Relaxed structures: CaB2F8

In CaB2F8, a fraction x of the Ca atoms was replaced by Ba. Every composition used one cell of 22 atoms with 2 of these sites, and the atoms and the lattice relaxed.

CaB2F8 (C2/m), relaxed in r2SCAN+rVV10 (VASP):
{"group": "C2/m", "cell": {"a": 9.717, "b": 5.611, "c": 4.66, "beta": 90.01}, "sites": [["B", "4i", 0.1667, 0.5, 0.3649], ["Ca", "2a", 0, 0, 0], ["F", "4i", 0.1668, 0.5, 0.6587], ["F", "4i", 0.1969, 0, 0.743], ["F", "8j", 0.0984, 0.2953, 0.2572]]}

CaB2F8 (C2/m), relaxed in rev-vdW-DF2 (VASP):
{"group": "C2/m", "cell": {"a": 9.766, "b": 5.639, "c": 4.951, "beta": 90.01}, "sites": [["B", "4i", 0.1667, 0.5, 0.3455], ["Ca", "2a", 0, 0, 0], ["F", "4i", 0.1667, 0.5, 0.623], ["F", "4i", 0.1965, 0, 0.7575], ["F", "8j", 0.0983, 0.2949, 0.2425]]}

CaB2F8 (C2/m), relaxed in LDA (SIESTA):
{"group": "C2/m", "cell": {"a": 9.515, "b": 5.505, "c": 4.408, "beta": 90.13}, "sites": [["B", "4i", 0.1667, 0.5, 0.384], ["Ca", "2a", 0, 0, 0], ["F", "4i", 0.1668, 0.5, 0.6941], ["F", "4i", 0.1945, 0, 0.7292], ["F", "8j", 0.0974, 0.2923, 0.2699]]}

BaCaB4F16 (C2/m), relaxed in rev-vdW-DF2 (VASP):
{"group": "C2/m", "cell": {"a": 12.344, "b": 5.02, "c": 9.394, "beta": 116.16}, "sites": [["B", "4i", 0.1395, 0.5, 0.8339], ["B", "4i", 0.1703, 0.5, 0.3612], ["Ba", "2a", 0, 0, 0], ["Ca", "2c", 0, 0, 0.5], ["F", "4i", 0.0881, 0.5, 0.9433], ["F", "4i", 0.1152, 0.5, 0.4653], ["F", "4i", 0.2015, 0, 0.5507], ["F", "4i", 0.2351, 0, 0.0803], ["F", "8j", 0.0995, 0.2669, 0.7387], ["F", "8j", 0.135, 0.2704, 0.2651]]}

BaCaB4F16 (C2/m), relaxed in LDA (SIESTA):
{"group": "C2/m", "cell": {"a": 11.824, "b": 4.813, "c": 8.968, "beta": 113.84}, "sites": [["B", "4i", 0.1409, 0.5, 0.8384], ["B", "4i", 0.166, 0.5, 0.365], ["Ba", "2a", 0, 0, 0], ["Ca", "2c", 0, 0, 0.5], ["F", "4i", 0.0863, 0.5, 0.9526], ["F", "4i", 0.1045, 0.5, 0.4713], ["F", "4i", 0.2049, 0, 0.5452], ["F", "4i", 0.2325, 0, 0.076], ["F", "8j", 0.1017, 0.2589, 0.7429], ["F", "8j", 0.1324, 0.2636, 0.2676]]}
